Relaxed structures: HfSeHBr

In HfSeHBr, every Hf atom was replaced by Ti, Zr or Sn. Each began in the structure of HfSeHBr, and the atoms and the lattice relaxed within its symmetry.

HfSeHBr (R3m), relaxed in rev-vdW-DF2 (VASP):
{"group": "R3m", "cell": {"a": 3.558, "c": 20.386}, "sites": [["Br", "3a", 0, 0, 0.761], ["H", "3a", 0, 0, 0.3381], ["Hf", "3a", 0, 0, 0], ["Se", "3a", 0, 0, 0.5823]]}

HfSeHBr (R3m), relaxed in LDA (GPAW):
{"group": "R3m", "cell": {"a": 3.504, "c": 19.852}, "sites": [["Br", "3a", 0, 0, 0.2382], ["H", "3a", 0, 0, 0.6624], ["Hf", "3a", 0, 0, 0.9995], ["Se", "3a", 0, 0, 0.4185]]}

HfSeHBr (R3m), relaxed in vdW-DF2 (VASP):
{"group": "R3m", "cell": {"a": 3.677, "c": 21.296}, "sites": [["Br", "3a", 0, 0, 0.7596], ["H", "3a", 0, 0, 0.3384], ["Hf", "3a", 0, 0, 0.9991], ["Se", "3a", 0, 0, 0.5843]]}

HfSeHBr (R3m), relaxed in r2SCAN+rVV10 (VASP):
{"group": "R3m", "cell": {"a": 3.558, "c": 20.469}, "sites": [["Br", "3a", 0, 0, 0.7601], ["H", "3a", 0, 0, 0.3382], ["Hf", "3a", 0, 0, 0.9997], ["Se", "3a", 0, 0, 0.5834]]}

TiSeHBr (R3m), relaxed in rev-vdW-DF2 (VASP):
{"group": "R3m", "cell": {"a": 3.39, "c": 20.173}, "sites": [["Br", "3a", 0, 0, 0.7592], ["H", "3a", 0, 0, 0.3356], ["Se", "3a", 0, 0, 0.5847], ["Ti", "3a", 0, 0, 0.0019]]}

SnSeHBr (R3m), unstable to distortion according to a learned potential, relaxed in rev-vdW-DF2 (VASP) (doubtful: two programs disagree under rev-vdW-DF2):
{"group": "R3m", "cell": {"a": 3.705, "c": 20.118}, "sites": [["Br", "3a", 0, 0, 0.7751], ["H", "3a", 0, 0, 0.3443], ["Se", "3a", 0, 0, 0.5697], ["Sn", "3a", 0, 0, 0.9923]]}

SnSeHBr (R3m), unstable to distortion according to a learned potential, relaxed in LDA (GPAW):
{"group": "R3m", "cell": {"a": 3.63, "c": 19.524}, "sites": [["Br", "3a", 0, 0, 0.2238], ["H", "3a", 0, 0, 0.6548], ["Se", "3a", 0, 0, 0.4317], ["Sn", "3a", 0, 0, 0.0083]]}

SnSeHBr (R3m), unstable to distortion according to a learned potential, relaxed in vdW-DF2 (VASP):
{"group": "R3m", "cell": {"a": 3.911, "c": 20.998}, "sites": [["Br", "3a", 0, 0, 0.2204], ["H", "3a", 0, 0, 0.6556], ["Se", "3a", 0, 0, 0.4314], ["Sn", "3a", 0, 0, 0.0113]]}

SnSeHBr (R3m), unstable to distortion according to a learned potential, relaxed in r2SCAN+rVV10 (VASP):
{"group": "R3m", "cell": {"a": 3.673, "c": 20.445}, "sites": [["Br", "3a", 0, 0, 0.2308], ["H", "3a", 0, 0, 0.6567], ["Se", "3a", 0, 0, 0.4243], ["Sn", "3a", 0, 0, 0.0068]]}

TiSeHBr (R3m), held on the lattice of HfSeHBr, relaxed in r2SCAN+D3(BJ) (VASP):
{"group": "R3m", "cell": {"a": 3.552, "c": 20.424}, "sites": [["Br", "3a", 0, 0, 0.7564], ["H", "3a", 0, 0, 0.3355], ["Se", "3a", 0, 0, 0.5882], ["Ti", "3a", 0, 0, 0.0012]]}

TiSeHBr (R3m), held on the lattice of HfSeHBr, relaxed in rev-vdW-DF2 (VASP):
{"group": "R3m", "cell": {"a": 3.558, "c": 20.383}, "sites": [["Br", "3a", 0, 0, 0.2431], ["H", "3a", 0, 0, 0.6647], ["Se", "3a", 0, 0, 0.4125], ["Ti", "3a", 0, 0, 0.9983]]}
